Relaxed structures: Hf3TiS4Se4

In a sheet of Hf3TiS4Se4, one Hf atom in 9 (site 2 of 3) was replaced by Y or Nb. All runs used one cell of 36 atoms, in which the atoms and the in-plane lattice relaxed.

A sheet of Hf3TiS4Se4, relaxed in r2SCAN:
36
Lattice="12.6588 0 0 0 11.0023 0 0 0 16.3237" pbc="T T F"
Se 1.038 1.834 6.508
Se 1.038 5.501 6.508
Se 1.038 9.169 6.508
Se 7.47 1.834 6.656
Se 7.47 5.501 6.656
Se 7.47 9.169 6.656
S 4.261 0 6.783
S 10.442 0 6.808
S 4.261 3.667 6.783
S 10.442 3.667 6.808
S 4.261 7.335 6.783
S 10.442 7.335 6.808
Hf 12.592 0 8.125
Hf 12.592 3.667 8.125
Hf 12.592 7.335 8.125
Hf 6.356 0 8.229
Hf 3.14 1.834 8.151
Ti 9.541 1.834 8.163
Hf 6.356 3.667 8.229
Hf 3.14 5.501 8.151
Ti 9.541 5.501 8.163
Hf 6.356 7.335 8.229
Hf 3.14 9.169 8.151
Ti 9.541 9.169 8.163
S 2.051 0 9.546
S 11.578 1.834 9.527
S 2.051 3.667 9.546
S 11.578 5.501 9.527
S 2.051 7.335 9.546
S 11.578 9.169 9.527
Se 8.554 0 9.722
Se 8.554 3.667 9.722
Se 8.554 7.335 9.722
Se 5.259 1.834 9.807
Se 5.259 5.501 9.807
Se 5.259 9.169 9.807

A sheet of Hf3TiS4Se4, relaxed in PBEsol:
36
Lattice="12.4434 0 0 0 10.8312 0 0 0 16.3237" pbc="T T F"
Se 1.016 1.805 6.497
Se 1.016 5.416 6.497
Se 1.016 9.026 6.497
Se 7.353 1.805 6.627
Se 7.353 5.416 6.627
Se 7.353 9.026 6.627
S 4.187 0 6.76
S 10.256 0 6.804
S 4.187 3.61 6.76
S 10.256 3.61 6.804
S 4.187 7.221 6.76
S 10.256 7.221 6.804
Hf 12.375 0 8.138
Hf 3.088 1.805 8.149
Hf 12.375 3.61 8.138
Hf 3.088 5.416 8.149
Hf 12.375 7.221 8.138
Hf 3.088 9.026 8.149
Hf 6.253 0 8.215
Ti 9.377 1.805 8.164
Hf 6.253 3.61 8.215
Ti 9.377 5.416 8.164
Hf 6.253 7.221 8.215
Ti 9.377 9.026 8.164
S 11.375 1.805 9.55
S 11.375 5.416 9.55
S 11.375 9.026 9.55
S 2.022 0 9.568
S 2.022 3.61 9.568
S 2.022 7.221 9.568
Se 8.405 0 9.736
Se 8.405 3.61 9.736
Se 8.405 7.221 9.736
Se 5.176 1.805 9.814
Se 5.176 5.416 9.814
Se 5.176 9.026 9.814

A sheet of Hf3TiS4Se4, relaxed in HSE06:
36
Lattice="12.6457 0 0 0 10.9681 0 0 0 16.3237" pbc="T T F"
Se 1.037 1.828 6.499
Se 1.037 5.484 6.499
Se 1.037 9.14 6.499
Se 7.472 1.828 6.655
Se 7.472 5.484 6.655
Se 7.472 9.14 6.655
S 4.26 0 6.779
S 10.419 0 6.808
S 4.26 3.656 6.779
S 10.419 3.656 6.808
S 4.26 7.312 6.779
S 10.419 7.312 6.808
Hf 12.577 0 8.117
Hf 12.577 3.656 8.117
Hf 12.577 7.312 8.117
Hf 6.353 0 8.231
Hf 3.139 1.828 8.153
Ti 9.532 1.828 8.167
Hf 6.353 3.656 8.231
Hf 3.139 5.484 8.153
Ti 9.532 5.484 8.167
Hf 6.353 7.312 8.231
Hf 3.139 9.14 8.153
Ti 9.532 9.14 8.167
S 2.043 0 9.549
S 11.555 1.828 9.526
S 2.043 3.656 9.549
S 11.555 5.484 9.526
S 2.043 7.312 9.549
S 11.555 9.14 9.526
Se 8.558 0 9.723
Se 8.558 3.656 9.723
Se 8.558 7.312 9.723
Se 5.252 1.828 9.817
Se 5.252 5.484 9.817
Se 5.252 9.14 9.817

A sheet of Hf3TiS4Se4, relaxed in HISS:
36
Lattice="12.6583 0 0 0 10.9751 0 0 0 16.3237" pbc="T T F"
Se 1.041 1.829 6.512
Se 1.041 5.488 6.512
Se 1.041 9.146 6.512
Se 7.481 1.829 6.675
Se 7.481 5.488 6.675
Se 7.481 9.146 6.675
S 4.267 0 6.795
S 10.43 0 6.818
S 4.267 3.658 6.795
S 10.43 3.658 6.818
S 4.267 7.317 6.795
S 10.43 7.317 6.818
Hf 12.586 0 8.112
Hf 12.586 3.658 8.112
Hf 12.586 7.317 8.112
Hf 6.356 0 8.235
Hf 3.139 1.829 8.153
Ti 9.538 1.829 8.168
Hf 6.356 3.658 8.235
Hf 3.139 5.488 8.153
Ti 9.538 5.488 8.168
Hf 6.356 7.317 8.235
Hf 3.139 9.146 8.153
Ti 9.538 9.146 8.168
S 2.044 0 9.533
S 11.567 1.829 9.51
S 2.044 3.658 9.533
S 11.567 5.488 9.51
S 2.044 7.317 9.533
S 11.567 9.146 9.51
Se 8.573 0 9.707
Se 8.573 3.658 9.707
Se 8.573 7.317 9.707
Se 5.258 1.829 9.805
Se 5.258 5.488 9.805
Se 5.258 9.146 9.805

Y substituting for Hf (site 2 of 3) in a sheet of Hf3TiS4Se4, 1 in 9, relaxed in r2SCAN:
36
Lattice="12.7123 0 0 0 11.0241 0 0 0 16.3237" pbc="T T F"
Se 0.997 1.848 6.526
Se 1.03 5.512 6.522
Se 0.997 9.176 6.526
Se 7.603 1.961 6.594
Se 7.603 9.063 6.594
S 4.109 0 6.722
Se 7.522 5.512 6.651
S 10.505 0 6.81
S 4.267 3.677 6.769
S 10.516 3.704 6.823
S 4.267 7.347 6.769
S 10.516 7.32 6.823
Hf 3.15 1.834 8.149
Hf 3.145 5.512 8.136
Hf 3.15 9.19 8.149
Y 6.384 0 8.161
Hf 12.645 0 8.159
Ti 9.585 1.832 8.168
Hf 6.381 3.682 8.208
Hf 12.651 3.671 8.166
Ti 9.62 5.512 8.166
Hf 6.381 7.342 8.208
Hf 12.651 7.353 8.166
Ti 9.585 9.192 8.168
S 2.053 0 9.56
S 11.636 1.845 9.551
S 2.059 3.695 9.552
S 11.612 5.512 9.565
S 2.059 7.329 9.552
S 11.636 9.18 9.551
Se 8.707 0 9.738
Se 8.579 3.673 9.721
Se 8.579 7.351 9.721
Se 5.216 1.929 9.818
Se 5.282 5.512 9.792
Se 5.216 9.095 9.818

Y substituting for Hf (site 2 of 3) in a sheet of Hf3TiS4Se4, 1 in 9, relaxed in PBEsol:
36
Lattice="12.4964 0 0 0 10.8473 0 0 0 16.3237" pbc="T T F"
Se 0.973 1.822 6.521
Se 1.007 5.424 6.522
Se 0.973 9.026 6.521
Se 7.486 1.94 6.561
Se 7.406 5.424 6.627
Se 7.486 8.907 6.561
S 4.028 0 6.692
S 10.324 0 6.802
S 4.193 3.62 6.751
S 10.336 3.644 6.817
S 4.193 7.227 6.751
S 10.336 7.203 6.817
Y 6.277 0 8.117
Hf 3.095 1.807 8.147
Hf 3.089 5.424 8.143
Hf 3.095 9.04 8.147
Hf 12.429 0 8.173
Ti 9.421 1.804 8.163
Hf 6.275 3.624 8.2
Hf 12.431 3.613 8.189
Ti 9.449 5.424 8.164
Hf 6.275 7.223 8.2
Hf 12.431 7.234 8.189
Ti 9.421 9.043 8.163
S 2.027 0 9.58
S 11.426 1.811 9.578
S 2.035 3.634 9.58
S 11.404 5.424 9.593
S 2.035 7.213 9.58
S 11.426 9.037 9.578
Se 8.543 0 9.738
Se 8.434 3.613 9.731
Se 8.434 7.234 9.731
Se 5.142 1.883 9.818
Se 5.199 5.424 9.805
Se 5.142 8.964 9.818

Y substituting for Hf (site 2 of 3) in a sheet of Hf3TiS4Se4, 1 in 9, relaxed in HSE06:
36
Lattice="12.727 0 0 0 10.9727 0 0 0 16.3237" pbc="T T F"
Se 0.997 1.841 6.522
Se 1.031 5.486 6.521
Se 0.997 9.131 6.522
Se 7.636 1.963 6.587
Se 7.636 9.01 6.587
S 4.111 0 6.712
Se 7.557 5.486 6.65
S 10.508 0 6.812
S 4.277 3.663 6.767
S 10.521 3.69 6.83
S 4.277 7.31 6.767
S 10.521 7.283 6.83
Y 6.39 0 8.132
Hf 3.149 1.825 8.147
Hf 3.142 5.486 8.143
Hf 3.149 9.148 8.147
Hf 12.659 0 8.154
Ti 9.601 1.823 8.172
Hf 6.383 3.664 8.208
Hf 12.66 3.656 8.166
Ti 9.627 5.486 8.182
Hf 6.383 7.309 8.208
Hf 12.66 7.317 8.166
Ti 9.601 9.149 8.172
S 2.051 0 9.563
S 11.633 1.834 9.554
S 2.059 3.675 9.558
S 11.614 5.486 9.572
S 2.059 7.297 9.558
S 11.633 9.139 9.554
Se 8.71 0 9.726
Se 8.595 3.655 9.723
Se 8.595 7.318 9.723
Se 5.233 1.911 9.816
Se 5.294 5.486 9.804
Se 5.233 9.062 9.816

Nb substituting for Hf (site 2 of 3) in a sheet of Hf3TiS4Se4, 1 in 9, spin-polarized, relaxed in r2SCAN:
36
Lattice="12.5941 0 0 0 10.936 0 0 0 16.3237" pbc="T T F"
Se 1.03 1.825 6.497
Se 1.02 5.468 6.501
Se 1.03 9.111 6.497
Se 7.398 1.772 6.647
Se 7.398 9.164 6.647
Se 7.423 5.468 6.652
S 4.296 0 6.798
S 10.37 0 6.805
S 4.242 3.643 6.77
S 10.373 3.647 6.792
S 4.242 7.293 6.77
S 10.373 7.289 6.792
Hf 12.513 0 8.111
Hf 3.144 1.796 8.13
Ti 9.51 1.876 8.128
Hf 12.541 3.646 8.137
Hf 12.541 7.29 8.137
Hf 3.144 9.14 8.13
Ti 9.51 9.06 8.128
Hf 6.317 3.626 8.222
Hf 3.13 5.468 8.158
Ti 9.467 5.468 8.198
Hf 6.317 7.31 8.222
Nb 6.437 0 8.296
S 2.042 0 9.544
S 11.498 1.818 9.538
S 2.043 3.636 9.548
S 11.517 5.468 9.544
S 2.043 7.3 9.548
S 11.498 9.118 9.538
Se 8.459 0 9.743
Se 8.505 3.633 9.733
Se 8.505 7.302 9.733
Se 5.238 1.792 9.81
Se 5.233 5.468 9.817
Se 5.238 9.144 9.81

Nb substituting for Hf (site 2 of 3) in a sheet of Hf3TiS4Se4, 1 in 9, spin-polarized, relaxed in PBEsol:
36
Lattice="12.3606 0 0 0 10.7507 0 0 0 16.3237" pbc="T T F"
Se 1.008 1.796 6.482
Se 0.992 5.375 6.485
Se 1.008 8.955 6.482
Se 7.264 1.739 6.619
Se 7.296 5.375 6.623
Se 7.264 9.012 6.619
S 4.163 3.585 6.745
S 4.163 7.166 6.745
S 4.218 0 6.773
S 10.172 0 6.794
S 10.168 3.584 6.784
S 10.168 7.167 6.784
Hf 12.281 0 8.119
Hf 3.093 1.765 8.129
Ti 9.335 1.842 8.136
Hf 12.307 3.583 8.145
Hf 12.307 7.168 8.145
Ti 9.335 8.908 8.136
Hf 3.093 8.986 8.129
Hf 6.204 3.567 8.213
Hf 3.076 5.375 8.159
Ti 9.288 5.375 8.206
Hf 6.204 7.183 8.213
Nb 6.327 0 8.271
S 2.012 0 9.567
S 11.274 1.785 9.566
S 2.007 3.572 9.57
S 11.297 5.375 9.566
S 2.007 7.179 9.57
S 11.274 8.966 9.566
Se 8.299 0 9.757
Se 5.149 1.76 9.816
Se 8.345 3.571 9.755
Se 5.138 5.375 9.835
Se 8.345 7.179 9.755
Se 5.149 8.991 9.816

Nb substituting for Hf (site 2 of 3) in a sheet of Hf3TiS4Se4, 1 in 9, spin-polarized, relaxed in HSE06:
36
Lattice="12.5931 0 0 0 10.9182 0 0 0 16.3237" pbc="T T F"
Se 1.042 1.817 6.499
Se 1.034 5.459 6.499
Se 1.042 9.101 6.499
Se 7.424 1.778 6.646
Se 7.424 9.141 6.646
Se 7.43 5.459 6.654
S 4.293 0 6.793
S 10.373 0 6.8
S 4.248 3.635 6.771
S 10.367 3.633 6.801
S 4.248 7.283 6.771
S 10.367 7.285 6.801
Hf 12.52 0 8.119
Hf 12.526 3.635 8.12
Hf 12.526 7.284 8.12
Nb 6.353 0 8.239
Hf 3.148 1.81 8.155
Ti 9.471 1.822 8.16
Hf 6.326 3.612 8.229
Hf 3.131 5.459 8.16
Ti 9.488 5.459 8.159
Hf 6.326 7.306 8.229
Hf 3.148 9.109 8.155
Ti 9.471 9.096 8.16
S 11.493 1.816 9.53
S 11.501 5.459 9.527
S 11.493 9.102 9.53
S 2.042 0 9.558
S 2.04 3.633 9.555
S 2.04 7.285 9.555
Se 8.466 0 9.715
Se 8.515 3.635 9.728
Se 8.515 7.283 9.728
Se 5.247 1.783 9.822
Se 5.241 5.459 9.817
Se 5.247 9.135 9.822
